Orthorhombic Sc2Cu2Zn from first principles

This crystal was derived from Sc2Ni2Zn (Immm) by replacing Ni by Cu.

How was it computed?
r2SCAN: meta-GGA DFT (our DFT code), gave the structure
PBEsol: plane-wave DFT (our DFT code), relaxed for itself

Computing times, on virtual CPUs of a shared AMD EPYC server
Method | k-points | One run
r2SCAN (our DFT code) | 11×11×11 | 88 s on 1 CPU
PBEsol (our DFT code) | 11×11×11 | 61 s on 1 CPU
MS-PBEl (VASP) | 11×11×11 | not given
r2SCAN+rVV10 (VASP) | 11×11×11 | not given
HSE06 (our DFT code) | 9×9×9 | 50 s on 8 CPUs
HISS (our DFT code) | 9×9×9 | 52 s on 8 CPUs
One run is the wall time to compute the 5-atom cell from scratch, at fixed geometry with those k-points, plus any analysis of its bands, orbitals and charges, which differs between methods.

The plasma energy is the unscreened one, from the bands' slopes on the Fermi surface, which was sampled on a fine grid of its own, and not on the k-mesh. It is not the plasmon's energy, which is shifted by transitions between bands. Among metals that have been measured, Drude fits to optical data mostly come within 10% of such values for simple and noble metals. They are up to about 40% lower for transition metals and their compounds, and lower still for strongly correlated ones. The mean over directions is a root mean square. The resistivity is only the part that phonons cause in a perfect, ordered crystal, by the Boltzmann equation with harmonic phonons and no thermal expansion. In tests, half of 74 compounds measured 1.1 to 2 times r2SCAN's value, or 1.2 to 2.1 times PBEsol's, in part from their defects. A quarter measured more, carbides often several times as much, and a few about a third less than was computed. The mean over directions is the inverse of the mean conductivity, and is near a polycrystal's value.

What does the calculation predict?
Method | Formation energy (eV/atom) | Volume per atom (Å³) | Resistivity from phonons at 300 K (mean over directions), in μΩ cm | Drude plasma energy (mean over directions), in eV
r2SCAN | −0.299 | 16.68 | 34.8 | 4.19
PBEsol | −0.281 | 16.31 | 36.5 | 3.95

It has no band gap in r2SCAN, and the states at the Fermi level are mainly Sc d. It has none in HSE06 or HISS either.

What is known of its stability?
At 0 K, r2SCAN finds no imaginary vibration in a supercell of 320 atoms.

Where are the atoms?
data_Sc2Cu2Zn
_symmetry_space_group_name_H-M 'Immm'
_symmetry_Int_Tables_number 71
_cell_length_a 4.126
_cell_length_b 5.25
_cell_length_c 7.699
_cell_angle_alpha 90
_cell_angle_beta 90
_cell_angle_gamma 90
loop_
_atom_site_label
_atom_site_fract_x
_atom_site_fract_y
_atom_site_fract_z
Sc1 0 0 0.2962
Cu1 0 0.2733 0
Zn1 0.5 0 0